Relaxed structures: InGa5N2As4

In InGa5N2As4, one As atom in 8 (site 3 of 4) was replaced by Se, Sb or Bi. All runs used one cell of 24 atoms, in which the atoms and the lattice relaxed.

InGa5N2As4 (Pm), relaxed in r2SCAN (VASP):
{"group": "Pm", "cell": {"a": 6.586, "b": 3.765, "c": 9.325, "beta": 91.02}, "sites": [["As", "1a", 0.6588, 0, 0.5745], ["As", "1b", 0.1725, 0.5, 0.5889], ["As", "1b", 0.4859, 0.5, 0.2338], ["As", "1b", 0.8228, 0.5, 0.92], ["Ga", "1a", 0.334, 0, 0.6997], ["Ga", "1a", 0.7022, 0, 0.3108], ["Ga", "1b", 0.1324, 0.5, 0.3282], ["Ga", "1b", 0.466, 0.5, 0.9754], ["Ga", "1b", 0.8375, 0.5, 0.6667], ["In", "1a", 0.0437, 0, 0.0253], ["N", "1a", 0.0008, 0, 0.2643], ["N", "1a", 0.3433, 0, 0.9123]]}

InGa5N2As4 (Pm), relaxed in PBEsol (VASP):
{"group": "Pm", "cell": {"a": 6.602, "b": 3.731, "c": 9.328, "beta": 90.91}, "sites": [["As", "1a", 0.1731, 0, 0.5879], ["As", "1a", 0.4869, 0, 0.2336], ["As", "1a", 0.8195, 0, 0.9201], ["As", "1b", 0.6564, 0.5, 0.5736], ["Ga", "1a", 0.1336, 0, 0.3272], ["Ga", "1a", 0.462, 0, 0.9752], ["Ga", "1a", 0.8392, 0, 0.667], ["Ga", "1b", 0.3335, 0.5, 0.7018], ["Ga", "1b", 0.7055, 0.5, 0.3099], ["In", "1b", 0.0451, 0.5, 0.0263], ["N", "1b", 0.0027, 0.5, 0.2642], ["N", "1b", 0.3425, 0.5, 0.9131]]}

Se substituting for As (site 3 of 4) in InGa5N2As4 (Pm), 1 in 8, relaxed in r2SCAN (VASP):
24
Lattice="0 -7.5833 0 6.6263 -3.7916 0.0348 0.0498 3.7916 9.2992" pbc="T T T"
In 6.36 -7.571 0.244
In 6.36 -3.804 0.244
Se 3.395 -5.687 2.195
As 3.412 -1.896 2.178
N 6.618 -7.573 2.487
N 6.618 -3.802 2.487
Ga 1.931 -3.717 2.947
Ga 1.931 -0.075 2.947
Ga 5.766 -9.479 3.074
Ga 5.859 -5.687 3.092
As 2.276 -3.799 5.378
As 2.276 0.008 5.378
As 5.493 -5.687 5.513
As 5.507 -1.896 5.5
Ga 1.109 -1.896 6.207
Ga 1.102 1.896 6.21
Ga 4.454 -3.781 6.525
Ga 4.454 -0.011 6.525
N 4.407 -3.767 8.516
N 4.407 -0.024 8.516
As 1.225 -1.896 8.586
As 1.242 1.896 8.57
Ga 3.61 -1.896 8.993
Ga 3.606 -5.687 9.062

Se substituting for As (site 3 of 4) in InGa5N2As4 (Pm), 1 in 8, relaxed in PBEsol (VASP):
24
Lattice="0 -7.5263 0 6.6334 -3.7631 0.0232 0.0335 3.7631 9.2979" pbc="T T T"
In 6.364 -7.517 0.244
In 6.364 -3.773 0.244
Se 3.39 -5.645 2.191
As 3.409 -1.882 2.177
N 6.615 -7.53 2.473
N 6.615 -3.759 2.473
Ga 1.919 -3.694 2.932
Ga 1.919 -0.069 2.932
Ga 5.781 -9.408 3.045
Ga 5.868 -5.645 3.063
As 2.277 -3.78 5.369
As 2.277 0.017 5.369
As 5.477 -5.645 5.49
As 5.478 -1.882 5.475
Ga 1.086 -1.882 6.192
Ga 1.059 1.882 6.211
Ga 4.444 -3.755 6.541
Ga 4.444 -0.008 6.541
N 4.405 -3.743 8.52
N 4.405 -0.02 8.52
As 1.228 -1.882 8.57
As 1.245 1.882 8.568
Ga 3.616 -1.882 8.997
Ga 3.617 -5.645 9.061

Sb substituting for As (site 3 of 4) in InGa5N2As4 (Pm), 1 in 8, relaxed in r2SCAN (VASP):
24
Lattice="0 -7.5923 0 6.6442 -3.7962 0.0625 0.0885 3.7962 9.3733" pbc="T T T"
In 6.356 -7.578 0.289
In 6.356 -3.811 0.289
Sb 3.436 -5.694 2.249
As 3.431 -1.898 2.214
N 6.649 -7.563 2.541
N 6.649 -3.826 2.541
Ga 1.938 -3.722 2.975
Ga 1.938 -0.075 2.975
Ga 5.78 -9.49 3.134
Ga 5.868 -5.694 3.163
As 2.308 -3.771 5.432
As 2.308 -0.026 5.432
As 5.582 -5.694 5.58
As 5.565 -1.898 5.57
Ga 1.152 1.898 6.244
Ga 1.132 -1.898 6.326
Ga 4.502 -3.807 6.57
Ga 4.502 0.011 6.57
N 4.456 -3.809 8.551
N 4.456 0.013 8.551
As 1.258 1.898 8.621
As 1.255 -1.898 8.681
Ga 3.661 -1.898 9.073
Ga 3.632 -5.694 9.157

Sb substituting for As (site 3 of 4) in InGa5N2As4 (Pm), 1 in 8, relaxed in PBEsol (VASP):
24
Lattice="0 -7.4992 0 6.6793 -3.7496 0.0498 0.0709 3.7496 9.3718" pbc="T T T"
In 6.377 -7.489 0.282
In 6.377 -3.76 0.282
Sb 3.444 -5.624 2.242
As 3.435 -1.875 2.2
N 6.657 -7.475 2.525
N 6.657 -3.774 2.525
Ga 1.903 -3.672 2.969
Ga 1.903 -0.078 2.969
Ga 5.796 -9.374 3.108
Ga 5.883 -5.624 3.151
As 2.324 -3.723 5.417
As 2.324 -0.026 5.417
As 5.588 -1.875 5.544
As 5.61 -5.624 5.565
Ga 1.12 -1.875 6.342
Ga 1.134 1.875 6.253
Ga 4.518 -3.758 6.569
Ga 4.518 0.008 6.569
N 4.472 -3.764 8.542
N 4.472 0.015 8.542
As 1.271 1.875 8.628
As 1.284 -1.875 8.695
Ga 3.662 -5.624 9.138
Ga 3.702 -1.875 9.059

Bi substituting for As (site 3 of 4) in InGa5N2As4 (Pm), 1 in 8, relaxed in r2SCAN (VASP):
24
Lattice="0 -7.5625 0 6.7068 -3.7813 0.0478 0.0677 3.7813 9.4037" pbc="T T T"
In 6.409 -7.546 0.269
In 6.409 -3.798 0.269
As 3.466 -1.891 2.188
Bi 3.473 -5.672 2.259
N 6.693 -7.525 2.533
N 6.693 -3.818 2.533
Ga 1.9 -3.671 3.009
Ga 1.9 -0.11 3.009
Ga 5.82 -9.453 3.13
Ga 5.948 -5.672 3.187
As 2.31 -3.749 5.456
As 2.31 -0.032 5.456
As 5.645 -5.672 5.596
As 5.614 -1.891 5.564
Ga 1.141 1.891 6.271
Ga 1.126 -1.891 6.39
Ga 4.533 -3.792 6.56
Ga 4.533 0.011 6.56
N 4.484 -3.8 8.545
N 4.484 0.019 8.545
As 1.267 -1.891 8.743
As 1.26 1.891 8.652
Ga 3.704 -1.891 9.049
Ga 3.656 -5.672 9.145

Bi substituting for As (site 3 of 4) in InGa5N2As4 (Pm), 1 in 8, relaxed in PBEsol (VASP):
24
Lattice="0 -7.4542 0 6.7501 -3.7271 0.0293 0.0422 3.7271 9.4077" pbc="T T T"
In 6.442 -7.445 0.255
In 6.442 -3.736 0.255
Bi 3.485 -5.591 2.246
As 3.472 -1.864 2.178
N 6.708 -7.428 2.512
N 6.708 -3.754 2.512
Ga 1.857 -3.607 3.016
Ga 1.857 -0.12 3.016
Ga 5.851 -9.318 3.094
Ga 5.976 -5.591 3.166
As 2.328 -3.696 5.447
As 2.328 -0.031 5.447
As 5.635 -1.864 5.535
As 5.677 -5.591 5.573
Ga 1.116 1.864 6.281
Ga 1.112 -1.864 6.403
Ga 4.55 -3.739 6.56
Ga 4.55 0.011 6.56
N 4.502 -3.75 8.536
N 4.502 0.023 8.536
As 1.26 1.864 8.662
As 1.289 -1.864 8.756
Ga 3.732 -1.864 9.031
Ga 3.673 -5.591 9.132
